Relaxed structures: Ti5MoCo4

Biaxial strain was applied to Ti5MoCo4 in the (001) plane. Positive strain is tensile. The atoms and the rest of the lattice relaxed, so that the only stress is the imposed one.

Ti5MoCo4 (P4/mmm), relaxed in PBEsol (VASP):
{"group": "P4/mmm", "cell": {"a": 3.007, "c": 14.525}, "sites": [["Co", "2h", 0.5, 0.5, 0.0966], ["Co", "2h", 0.5, 0.5, 0.2881], ["Mo", "1d", 0.5, 0.5, 0.5], ["Ti", "1a", 0, 0, 0], ["Ti", "2g", 0, 0, 0.195], ["Ti", "2g", 0, 0, 0.3929]]}

Ti5MoCo4 (P4/mmm), +0.75% biaxial strain in the (001) plane, relaxed in r2SCAN (VASP):
{"group": "P4/mmm", "cell": {"a": 3.054, "c": 14.589}, "sites": [["Co", "2h", 0.5, 0.5, 0.096], ["Co", "2h", 0.5, 0.5, 0.2872], ["Mo", "1d", 0.5, 0.5, 0.5], ["Ti", "1a", 0, 0, 0], ["Ti", "2g", 0, 0, 0.1952], ["Ti", "2g", 0, 0, 0.3934]]}

Ti5MoCo4 (P4/mmm), +0.75% biaxial strain in the (001) plane, relaxed in PBEsol (VASP):
{"group": "P4/mmm", "cell": {"a": 3.03, "c": 14.442}, "sites": [["Co", "2h", 0.5, 0.5, 0.0964], ["Co", "2h", 0.5, 0.5, 0.288], ["Mo", "1d", 0.5, 0.5, 0.5], ["Ti", "1a", 0, 0, 0], ["Ti", "2g", 0, 0, 0.1953], ["Ti", "2g", 0, 0, 0.3933]]}

Ti5MoCo4 (P4/mmm), +1.5% biaxial strain in the (001) plane, relaxed in r2SCAN (VASP):
{"group": "P4/mmm", "cell": {"a": 3.077, "c": 14.519}, "sites": [["Co", "2h", 0.5, 0.5, 0.0959], ["Co", "2h", 0.5, 0.5, 0.2871], ["Mo", "1d", 0.5, 0.5, 0.5], ["Ti", "1a", 0, 0, 0], ["Ti", "2g", 0, 0, 0.1954], ["Ti", "2g", 0, 0, 0.3937]]}

Ti5MoCo4 (P4/mmm), +1.5% biaxial strain in the (001) plane, relaxed in PBEsol (VASP):
{"group": "P4/mmm", "cell": {"a": 3.052, "c": 14.365}, "sites": [["Co", "2h", 0.5, 0.5, 0.0962], ["Co", "2h", 0.5, 0.5, 0.2878], ["Mo", "1d", 0.5, 0.5, 0.5], ["Ti", "1a", 0, 0, 0], ["Ti", "2g", 0, 0, 0.1954], ["Ti", "2g", 0, 0, 0.3936]]}

Ti5MoCo4 (P4/mmm), +2.25% biaxial strain in the (001) plane, relaxed in r2SCAN (VASP):
{"group": "P4/mmm", "cell": {"a": 3.099, "c": 14.454}, "sites": [["Co", "2h", 0.5, 0.5, 0.0958], ["Co", "2h", 0.5, 0.5, 0.2871], ["Mo", "1d", 0.5, 0.5, 0.5], ["Ti", "1a", 0, 0, 0], ["Ti", "2g", 0, 0, 0.1956], ["Ti", "2g", 0, 0, 0.394]]}

Ti5MoCo4 (P4/mmm), +2.25% biaxial strain in the (001) plane, relaxed in PBEsol (VASP):
{"group": "P4/mmm", "cell": {"a": 3.075, "c": 14.294}, "sites": [["Co", "2h", 0.5, 0.5, 0.0961], ["Co", "2h", 0.5, 0.5, 0.2876], ["Mo", "1d", 0.5, 0.5, 0.5], ["Ti", "1a", 0, 0, 0], ["Ti", "2g", 0, 0, 0.1956], ["Ti", "2g", 0, 0, 0.3939]]}

Ti5MoCo4 (P4/mmm), +2.25% biaxial strain in the (001) plane, other dimensions held, relaxed in r2SCAN (VASP):
{"group": "P4/mmm", "cell": {"a": 3.099, "c": 14.661}, "sites": [["Co", "2h", 0.5, 0.5, 0.0958], ["Co", "2h", 0.5, 0.5, 0.2868], ["Mo", "1d", 0.5, 0.5, 0.5], ["Ti", "1a", 0, 0, 0], ["Ti", "2g", 0, 0, 0.1955], ["Ti", "2g", 0, 0, 0.3941]]}

Ti5MoCo4 (P4/mmm), +2.25% biaxial strain in the (001) plane, other dimensions held, relaxed in PBEsol (VASP):
{"group": "P4/mmm", "cell": {"a": 3.075, "c": 14.525}, "sites": [["Co", "2h", 0.5, 0.5, 0.0961], ["Co", "2h", 0.5, 0.5, 0.2875], ["Mo", "1d", 0.5, 0.5, 0.5], ["Ti", "1a", 0, 0, 0], ["Ti", "2g", 0, 0, 0.1955], ["Ti", "2g", 0, 0, 0.3939]]}
